Relaxed structures from a DFT study of Al on Ti's site in Pb2ZrTiO6 (R3m)

They can include metastable forms and reference structures, such as a clean host or a free molecule. Learned potentials proposed many of the starting structures, and made any amorphous part.

A periodic cell (1 Al, 36 O, 12 Pb, 5 Ti and 6 Zr atoms, net moment 1 μB), relaxed in HSE06:
60
Lattice="5.7339 -6.621 -4.7477 -2.867 8.2762 -4.7477 5.7339 6.621 4.7477" pbc="T T T"
O 4.168 2.444 -7.497
Pb 2.675 4.829 -7.194
Al 2.768 1.71 -6.386
O 5.681 -1.639 -5.304
O 4.169 0.942 -5.289
O 2.672 3.352 -5.339
O 4.384 5.782 -5.251
O 1.46 5.895 -5.341
O 7.219 5.858 -5.343
Pb 3.02 -1.713 -4.772
Pb 0.144 3.236 -4.809
Pb 5.807 3.273 -4.752
Pb 2.708 8.235 -4.752
Pb 8.456 8.182 -4.805
Zr 2.906 4.923 -3.914
Zr 8.647 4.959 -3.86
Zr 5.867 -0.042 -3.844
O 4.206 -0.742 -2.932
O 5.744 1.754 -2.869
O 4.306 4.017 -2.856
O 1.273 4.193 -2.882
O 7.007 4.183 -2.89
O 2.734 6.707 -2.873
O 8.464 6.747 -2.879
O 1.474 9.083 -2.903
O 7.241 9.092 -2.865
O 7.291 -0.889 -2.813
O 4.185 9.064 -2.829
Pb 8.859 1.605 -2.483
Pb 0.212 6.495 -2.485
Pb 5.923 6.535 -2.456
Pb 3.072 1.628 -2.439
Ti 2.815 -1.655 -1.484
Ti 8.566 -1.675 -1.485
Ti 0.041 3.3 -1.475
Ti 5.782 3.267 -1.481
Ti 2.906 8.264 -1.486
O 2.889 0.011 -0.557
O 8.691 0.001 -0.553
O 4.333 2.476 -0.563
O 10.069 2.481 -0.559
O 5.673 4.965 -0.574
O 1.36 7.469 -0.589
O 7.141 7.493 -0.595
O 2.747 9.935 -0.56
O 1.437 2.534 -0.543
O 7.182 2.536 -0.536
O 4.211 7.476 -0.514
O 4.357 12.422 -0.511
Pb 3.073 4.925 -0.037
Zr 2.746 1.61 0.915
Zr 8.534 1.617 0.871
Zr 5.85 6.612 0.851
O 4.253 5.814 1.843
O 2.998 3.405 1.878
O 8.737 3.41 1.859
O 7.266 5.705 1.9
O 5.722 8.381 1.876
O 4.305 10.681 1.943
Pb 5.547 3.238 2.299

A periodic cell (1 Al, 36 O, 12 Pb, 5 Ti and 6 Zr atoms, charge +1), relaxed in DD-RSH-CAM:
60
Lattice="5.7339 -6.621 -4.7477 -2.867 8.2762 -4.7477 5.7339 6.621 4.7477" pbc="T T T"
O 4.281 2.231 -7.641
O 1.55 2.527 -7.326
Al 2.956 1.355 -6.398
O 2.238 3.027 -6.135
O 5.789 -1.721 -5.269
O 4.281 0.754 -5.316
O 4.276 5.693 -5.32
O 7.107 5.747 -5.307
O 1.431 5.801 -5.287
Pb 2.933 -1.482 -4.769
Pb 0.025 3.298 -4.744
Pb 5.794 3.442 -4.729
Zr 5.75 0.106 -3.872
Zr 8.653 4.922 -3.846
Zr 2.856 5.171 -3.802
O 1.409 3.992 -2.957
O 4.274 3.997 -2.963
O 4.247 -0.912 -2.854
O 7.015 4.162 -2.858
O 8.51 6.687 -2.897
O 1.483 9.021 -2.882
O 4.195 9.121 -2.854
O 7.196 -0.894 -2.836
O 5.747 1.778 -2.835
O 2.879 6.753 -2.762
Pb 5.782 -3.006 -2.525
Pb 8.853 1.544 -2.415
Pb 2.874 1.876 -2.429
Pb 5.899 6.537 -2.388
Pb 0.085 6.85 -2.398
Ti 2.913 -1.636 -1.492
Ti 5.758 3.282 -1.481
Ti 0.001 3.351 -1.456
Ti 8.627 -1.645 -1.439
Ti 2.941 8.312 -1.447
O 2.788 -0.04 -0.568
O 4.315 2.415 -0.577
O 1.443 2.456 -0.584
O 5.615 4.919 -0.595
O 7.24 7.211 -0.586
O 8.614 -0.038 -0.496
O 10.069 2.441 -0.537
O 7.124 2.475 -0.485
O 1.444 7.484 -0.541
O 4.292 7.508 -0.515
O 2.844 9.948 -0.533
O 4.262 12.455 -0.537
Pb 0.27 -0.078 -0.13
Pb 5.751 0.229 -0.004
Pb 2.869 5.002 0.056
Zr 2.847 1.673 0.912
Zr 8.581 1.747 0.88
Zr 5.795 6.605 0.855
O 2.821 3.411 1.871
O 7.22 5.658 1.89
O 4.187 5.772 1.908
O 5.69 8.319 1.875
O 4.373 10.681 1.939
O 8.599 3.374 1.952
Pb 5.812 3.378 2.352

A periodic cell (1 Al, 36 O, 12 Pb, 5 Ti and 6 Zr atoms, net moment 1 μB), relaxed in DD-RSH-CAM:
60
Lattice="5.7339 -6.621 -4.7477 -2.867 8.2762 -4.7477 5.7339 6.621 4.7477" pbc="T T T"
O 4.199 2.351 -7.565
Al 2.897 1.524 -6.379
O 4.289 0.703 -5.354
O 5.784 -1.728 -5.313
O 2.909 3.159 -5.337
O 4.307 5.741 -5.331
O 1.441 5.783 -5.317
O 7.152 5.794 -5.316
Pb 2.86 -1.498 -4.782
Pb 0.027 3.329 -4.708
Pb 5.78 3.344 -4.697
Zr 5.709 0.048 -3.914
Zr 8.63 4.947 -3.866
Zr 2.907 5.081 -3.831
O 4.283 -0.962 -2.872
O 7.219 -0.909 -2.888
O 5.761 1.748 -2.892
O 1.441 4.01 -2.938
O 4.37 4.056 -2.874
O 7.09 4.096 -2.887
O 8.558 6.684 -2.863
O 7.214 8.949 -2.884
O 1.466 9.046 -2.894
O 4.182 9.092 -2.873
O 2.861 6.744 -2.83
Pb 5.633 -3.038 -2.453
Pb 8.55 1.603 -2.374
Pb 2.808 1.798 -2.417
Pb 5.926 6.714 -2.405
Pb 0.003 6.76 -2.398
Ti 8.605 -1.675 -1.486
Ti 2.841 -1.624 -1.477
Ti -0.024 3.313 -1.476
Ti 5.718 3.329 -1.469
Ti 2.92 8.265 -1.478
O 2.874 -0.032 -0.556
O 8.603 -0.033 -0.596
O 7.148 2.437 -0.584
O 10.073 2.435 -0.565
O 1.439 2.455 -0.589
O 4.331 2.459 -0.56
O 5.761 4.93 -0.558
O 7.217 7.394 -0.588
O 1.446 7.456 -0.576
O 2.856 9.941 -0.586
O 4.308 12.413 -0.568
O 4.294 7.488 -0.547
Pb 11.397 0.025 -0.004
Pb 5.67 0.159 -0.002
Pb 2.859 4.985 0.043
Zr 2.788 1.655 0.916
Zr 8.609 1.682 0.915
Zr 5.755 6.631 0.874
O 2.869 3.41 1.861
O 8.612 3.378 1.911
O 4.221 5.748 1.866
O 7.285 5.743 1.873
O 5.778 8.353 1.866
O 4.42 10.689 1.865
Pb 5.743 3.291 2.348

A periodic cell (1 Al, 36 O, 12 Pb, 5 Ti and 6 Zr atoms, charge -1), relaxed in DD-RSH-CAM:
60
Lattice="5.7339 -6.621 -4.7477 -2.867 8.2762 -4.7477 5.7339 6.621 4.7477" pbc="T T T"
O 4.191 2.416 -7.589
Pb 2.811 4.86 -7.103
Al 2.88 1.658 -6.293
O 5.731 -1.68 -5.314
O 4.29 0.818 -5.336
O 2.795 3.306 -5.34
O 1.423 5.812 -5.325
O 4.315 5.781 -5.323
O 7.157 5.811 -5.341
Pb 0.182 3.233 -4.769
Pb 2.912 -1.553 -4.741
Pb 5.722 3.303 -4.726
Pb 2.831 8.284 -4.706
Pb 8.573 8.253 -4.707
Zr 5.724 0.017 -3.868
Zr 8.653 4.934 -3.858
Zr 2.881 4.967 -3.86
O 7.265 -0.855 -2.893
O 4.202 -0.849 -2.878
O 5.753 1.761 -2.888
O 4.35 4.034 -2.885
O 1.366 4.055 -2.882
O 7.063 4.125 -2.894
O 2.862 6.727 -2.886
O 8.566 6.713 -2.863
O 1.472 9.042 -2.898
O 7.24 9.032 -2.862
O 4.192 9.084 -2.881
Pb 8.678 1.604 -2.391
Pb 2.898 1.742 -2.402
Pb 5.944 6.631 -2.407
Pb -0.06 6.75 -2.36
Ti 8.587 -1.669 -1.486
Ti 2.864 -1.641 -1.483
Ti -0.002 3.334 -1.49
Ti 5.761 3.303 -1.479
Ti 2.903 8.257 -1.485
O 2.85 -0.016 -0.57
O 8.606 -0.011 -0.585
O 10.067 2.441 -0.582
O 1.437 2.487 -0.586
O 4.319 2.466 -0.582
O 7.167 2.481 -0.58
O 5.738 4.952 -0.593
O 1.443 7.444 -0.584
O 7.178 7.445 -0.591
O 4.271 7.465 -0.563
O 2.832 9.934 -0.586
O 4.293 12.419 -0.581
Pb 2.866 5.001 0.033
Zr 2.828 1.66 0.887
Zr 8.599 1.667 0.888
Zr 5.775 6.616 0.862
O 4.222 5.765 1.848
O 5.743 8.36 1.847
O 2.875 3.414 1.859
O 8.642 3.391 1.881
O 7.25 5.71 1.863
O 4.372 10.692 1.91
Pb 5.726 3.31 2.369

A periodic cell (1 Al, 36 O, 12 Pb, 5 Ti and 6 Zr atoms, net moment 1 μB), relaxed in DD-RSH-CAM:
60
Lattice="5.7339 -6.621 -4.7477 -2.867 8.2762 -4.7477 5.7339 6.621 4.7477" pbc="T T T"
O 4.144 2.446 -7.518
Pb 2.664 4.831 -7.172
Al 2.748 1.727 -6.392
O 5.699 -1.64 -5.312
O 4.149 0.95 -5.308
O 2.669 3.363 -5.345
O 4.364 5.795 -5.265
O 7.198 5.837 -5.346
O 1.436 5.886 -5.345
Pb 0.151 3.229 -4.787
Pb 8.454 8.184 -4.776
Pb 3.019 -1.729 -4.741
Pb 5.818 3.28 -4.725
Pb 2.693 8.238 -4.734
Zr 2.913 4.922 -3.914
Zr 8.656 4.961 -3.853
Zr 5.88 -0.043 -3.833
O 4.224 -0.763 -2.946
O 5.742 1.756 -2.875
O 4.324 4.029 -2.875
O 1.285 4.184 -2.885
O 7.026 4.164 -2.897
O 2.716 6.709 -2.878
O 8.448 6.747 -2.887
O 1.466 9.085 -2.913
O 7.225 9.098 -2.872
O 7.313 -0.881 -2.82
O 4.174 9.053 -2.838
Pb 0.243 6.47 -2.475
Pb 3.076 1.628 -2.409
Pb 8.869 1.607 -2.448
Pb 5.932 6.538 -2.426
Pb 2.664 11.509 -2.427
Ti 2.808 -1.651 -1.481
Ti 8.56 -1.677 -1.479
Ti 0.048 3.3 -1.477
Ti 5.793 3.272 -1.485
Ti 2.905 8.264 -1.481
O 2.9 0.014 -0.566
O 8.703 -0.003 -0.555
O 1.438 2.526 -0.556
O 4.339 2.486 -0.585
O 10.072 2.492 -0.567
O 5.689 4.966 -0.583
O 1.358 7.471 -0.595
O 7.129 7.503 -0.606
O 2.754 9.933 -0.567
O 7.179 2.526 -0.545
O 4.204 7.469 -0.526
O 4.336 12.44 -0.529
Pb 3.092 4.915 -0.013
Zr 2.731 1.613 0.925
Zr 8.516 1.616 0.872
Zr 5.859 6.613 0.855
O 4.27 5.799 1.837
O 2.986 3.406 1.876
O 8.725 3.407 1.858
O 7.288 5.724 1.888
O 5.714 8.382 1.872
O 4.325 10.696 1.93

A periodic cell (36 O, 12 Pb, 6 Ti and 6 Zr atoms), relaxed in DD-RSH-CAM:
60
Lattice="5.7339 -6.621 -4.7477 -2.867 8.2762 -4.7477 5.7339 6.621 4.7477" pbc="T T T"
Pb 2.862 1.655 -9.479
O 4.212 2.432 -7.63
Ti 2.871 1.66 -6.24
O 5.73 -1.664 -5.328
O 4.293 0.837 -5.332
O 2.846 3.307 -5.34
O 1.427 5.805 -5.33
O 4.314 5.791 -5.328
O 7.159 5.803 -5.333
Pb 2.885 -1.659 -4.717
Pb 0.023 3.308 -4.725
Pb 5.753 3.32 -4.722
Pb 2.843 8.302 -4.723
Zr 5.738 0.008 -3.854
Zr 2.872 4.977 -3.86
Zr 8.619 4.958 -3.857
O 4.221 -0.879 -2.881
O 7.25 -0.876 -2.885
O 5.739 1.759 -2.885
O 1.357 4.075 -2.885
O 4.362 4.067 -2.885
O 7.069 4.113 -2.883
O 2.857 6.725 -2.882
O 8.59 6.717 -2.887
O 1.498 9.049 -2.892
O 7.245 9.044 -2.886
O 4.204 9.064 -2.88
Pb 5.705 -3.296 -2.388
Pb 8.656 1.618 -2.391
Pb 2.891 1.73 -2.388
Pb 5.783 6.609 -2.394
Pb 0.019 6.674 -2.384
Ti 8.599 -1.665 -1.487
Ti 2.865 -1.638 -1.481
Ti 0.001 3.327 -1.485
Ti 5.757 3.308 -1.484
Ti 2.887 8.271 -1.487
O 2.864 -0.011 -0.578
O 8.605 -0.004 -0.593
O 1.435 2.494 -0.588
O 4.316 2.478 -0.586
O 7.161 2.494 -0.577
O 10.053 2.474 -0.583
O 5.729 4.962 -0.592
O 1.442 7.446 -0.586
O 7.176 7.446 -0.587
O 4.285 7.458 -0.581
O 2.854 9.931 -0.584
O 4.308 12.413 -0.582
Pb 2.874 4.987 0.025
Zr 2.857 1.666 0.884
Zr 8.599 1.651 0.889
Zr 5.755 6.616 0.888
O 2.877 3.416 1.862
O 8.623 3.4 1.863
O 7.249 5.721 1.868
O 4.215 5.764 1.858
O 5.725 8.37 1.856
O 4.385 10.703 1.876
Pb 5.737 3.311 2.368
